Computed properties of Ni2OCl2 (I41/amd)

Ni2OCl2 was built from Cu2OCl2 (Fddd) by replacing Cu by Ni.

Method
We optimised the atoms and lattice with plane-wave PBEsol in VASP, keeping the symmetry. We then ran the hybrid HSE06 (VASP) on the result. For comparison we relaxed it with r2SCAN (VASP).

Computing times, on virtual CPUs of a shared Intel Xeon server
Method | k-points | One run
PBEsol (VASP) | 6×6×6 | not given
r2SCAN (VASP) | 6×6×6 | not given
HSE06 (VASP) | 4×4×4 | not given
PBEsol+DMFT (w2dynamics) | 8×8×8 | 18 min on 8 CPUs
One run is the wall time to compute the 10-atom cell from scratch, at fixed geometry with those k-points, plus any analysis of its bands, orbitals and charges, which differs between methods. DMFT's k-points and times are for primitive cells, which can have fewer atoms, and one run covers its bands and all the iterations of its loop.

The cell's proportions changed by 28% as it relaxed. A machine-learned potential finds that this structure, once disturbed, distorts and gains at least 56 meV per atom. The properties listed below are for a state with no moment on Ni.

Properties
Band gap (eV): PBEsol gives 0.07, HSE06 gives 2.92, r2SCAN gives 0.51
Formation energy (eV/atom): PBEsol gives −0.660, r2SCAN gives −0.842
Volume per atom (Å³): PBEsol gives 15.99, r2SCAN gives 16.35

SOGGA11 in the program VASP has no result, as it relaxes the parent to another structure. The machine-learned potential CHGNet 0.3.0 has no result, as it relaxes the parent to another structure. Dynamical mean-field theory (PBEsol+DMFT in w2dynamics; U = 8.9 eV and J = 0.93 eV on Ni d; a static U of 4 eV on Cl p and 8 eV on O p) describes the paramagnet at 600 K. Such results depend on U and J, and a gap is typically 0.6 eV off. The paramagnet is an insulator, whose states are 43% Ni d just below the gap and 84% just above. It has a gap of about 3.7 eV and unscreened d moments of up to 1.8 μB.

Structure
The crystal is tetragonal (I41/amd). Its primitive cell in extended XYZ format, in Å:
10
Lattice="0 4.1651 4.6101 4.1651 0 4.6101 4.1651 4.1651 0" pbc="T T T"
O 6.248 6.248 6.915
O 4.165 4.165 4.61
Cl 2.083 2.083 0.425
Cl 4.165 4.165 1.88
Cl 2.083 2.083 4.185
Cl 4.165 4.165 7.34
Ni 5.206 5.206 5.763
Ni 3.124 3.124 5.763
Ni 5.206 3.124 3.458
Ni 3.124 5.206 3.458